Triclinic CsGaGeBrCl5 from first principles

This crystal was built from RbScGeBr6 (P312) by replacing Sc by Ga, then replacing 83.3% of the Br by Cl in an ordered pattern, then replacing Rb by Cs.

Our DFT code relaxed the cell in PBEsol, with our DFT code's soft PAW datasets, plane waves to 420 eV, Gaussian smearing of 0.02 eV. That geometry also served for the hybrid HSE06 (VASP) and the hybrid HSE12s (VASP).

Computing times, on virtual CPUs of a shared AMD EPYC server
Method | k-points | One run
PBEsol (our DFT code) | 4×4×3 | 58 s on 1 CPU
HSE06 (VASP) | 2×2×2 | not given
HSE12s (VASP) | 2×2×2 | not given
One run is the wall time to compute the 9-atom cell from scratch, at fixed geometry with those k-points, plus any analysis of its bands, orbitals and charges, which differs between methods.

The formation energy's elemental references include the Br2 molecule. HSE12s is a refit of the screened hybrid HSE06, with more exact exchange of half the range.

Property | Method and value
Band gap (eV) | PBEsol gives 2.70, HSE06 gives 3.85, HSE12s gives 3.89
Formation energy (eV/atom) | PBEsol gives −1.239
Volume per atom (Å³) | PBEsol gives 32.34
Mean static permittivity | PBEsol gives 13.6
Bulk modulus (GPa) | PBEsol gives 15
Harmonic-mean electron mass (m_e) | PBEsol gives 1.087

In PBEsol the gap is indirect; the valence edge is mainly Cl p and Ge s; the conduction edge is mainly Ga s and Cl p. r2SCAN in our DFT code has no result, as its relaxation didn't settle in 14 steps. SCAN+rVV10 in the program VASP has no result, as its relaxation didn't settle in 14 steps.

At 0 K, PBEsol finds no imaginary vibration at the zone centre.

The crystal is triclinic (P1). Its primitive cell in POSCAR format:
CsGaGeBrCl5
1.0
6.7561 0.1434 0.1241
-3.2542 5.5989 -0.2298
0.1266 -0.1984 7.6086
Ga Ge Cl Br Cs
1 1 5 1 1
Direct
0.3343 0.664 0.5124
0.6672 0.3305 0.5081
0.0556 0.3771 0.677
0.6262 0.6937 0.6847
0.3121 0.9705 0.6722
0.5916 0.96 0.3174
0.3954 0.3828 0.3212
0.0177 0.592 0.2909
0.9999 0.0292 0.0162